Relaxed structures: AgPbTeF

In AgPbTeF, a fraction x of the Ag atoms was replaced by Li. Every composition used one cell of 16 atoms with 4 of these sites, and the atoms and the lattice relaxed.

AgPbTeF (P4/nmm), relaxed in HSE06 (VASP):
{"group": "P4/nmm", "origin": 2, "cell": {"a": 4.279, "c": 9.941}, "sites": [["Ag", "2a", 0.25, 0.75, 0], ["F", "2b", 0.25, 0.75, 0.5], ["Pb", "2c", 0.25, 0.25, 0.646], ["Te", "2c", 0.25, 0.25, 0.1979]]}

LiAg3Pb4Te4F4 (I-42m), relaxed in PBEsol (VASP):
{"group": "I-42m", "cell": {"a": 5.983, "c": 19.338}, "sites": [["Ag", "2b", 0, 0, 0.5], ["Ag", "4c", 0, 0.5, 0], ["F", "4d", 0, 0.5, 0.25], ["F", "4e", 0, 0, 0.2488], ["Li", "2a", 0, 0, 0], ["Pb", "8i", 0.2451, 0.2451, 0.3244], ["Te", "8i", 0.2448, 0.2448, 0.0976]]}

LiAg3Pb4Te4F4 (I-42m), relaxed in r2SCAN (VASP):
{"group": "I-42m", "cell": {"a": 6.06, "c": 19.601}, "sites": [["Ag", "2b", 0, 0, 0.5], ["Ag", "4c", 0, 0.5, 0], ["F", "4d", 0, 0.5, 0.25], ["F", "4e", 0, 0, 0.2492], ["Li", "2a", 0, 0, 0], ["Pb", "8i", 0.2461, 0.2461, 0.3228], ["Te", "8i", 0.2443, 0.2443, 0.0975]]}

LiAgPb2Te2F2 (P-4m2), relaxed in HSE06 (VASP):
{"group": "P-4m2", "cell": {"a": 4.284, "c": 9.777}, "sites": [["Ag", "1a", 0, 0, 0], ["F", "1c", 0.5, 0.5, 0.5], ["F", "1d", 0, 0, 0.5], ["Li", "1b", 0.5, 0.5, 0], ["Pb", "2g", 0, 0.5, 0.3527], ["Te", "2g", 0, 0.5, 0.8095]]}

LiAgPb2Te2F2 (P-4m2), relaxed in r2SCAN (VASP):
{"group": "P-4m2", "cell": {"a": 4.3, "c": 9.678}, "sites": [["Ag", "1a", 0, 0, 0], ["F", "1c", 0.5, 0.5, 0.5], ["F", "1d", 0, 0, 0.5], ["Li", "1b", 0.5, 0.5, 0], ["Pb", "2g", 0, 0.5, 0.3538], ["Te", "2g", 0, 0.5, 0.8088]]}

Li3AgPb4Te4F4 (I-42m), relaxed in PBEsol (VASP):
{"group": "I-42m", "cell": {"a": 5.997, "c": 19.077}, "sites": [["Ag", "2b", 0, 0, 0.5], ["F", "4d", 0, 0.5, 0.25], ["F", "4e", 0, 0, 0.2486], ["Li", "2a", 0, 0, 0], ["Li", "4c", 0, 0.5, 0], ["Pb", "8i", 0.2453, 0.2453, 0.3247], ["Te", "8i", 0.245, 0.245, 0.0942]]}

Li3AgPb4Te4F4 (I-42m), relaxed in r2SCAN (VASP):
{"group": "I-42m", "cell": {"a": 6.072, "c": 19.253}, "sites": [["Ag", "2b", 0, 0, 0.5], ["F", "4d", 0, 0.5, 0.25], ["F", "4e", 0, 0, 0.2489], ["Li", "2a", 0, 0, 0], ["Li", "4c", 0, 0.5, 0], ["Pb", "8i", 0.2464, 0.2464, 0.3234], ["Te", "8i", 0.2443, 0.2443, 0.0935]]}

LiPbTeF (P4/nmm), relaxed in HSE06 (VASP):
{"group": "P4/nmm", "origin": 2, "cell": {"a": 4.273, "c": 9.646}, "sites": [["F", "2b", 0.25, 0.75, 0.5], ["Li", "2a", 0.25, 0.75, 0], ["Pb", "2c", 0.25, 0.25, 0.6491], ["Te", "2c", 0.25, 0.25, 0.1815]]}

LiPbTeF (P4/nmm), relaxed in r2SCAN (VASP):
{"group": "P4/nmm", "origin": 2, "cell": {"a": 4.292, "c": 9.575}, "sites": [["F", "2b", 0.25, 0.75, 0.5], ["Li", "2a", 0.25, 0.75, 0], ["Pb", "2c", 0.25, 0.25, 0.6473], ["Te", "2c", 0.25, 0.25, 0.1829]]}
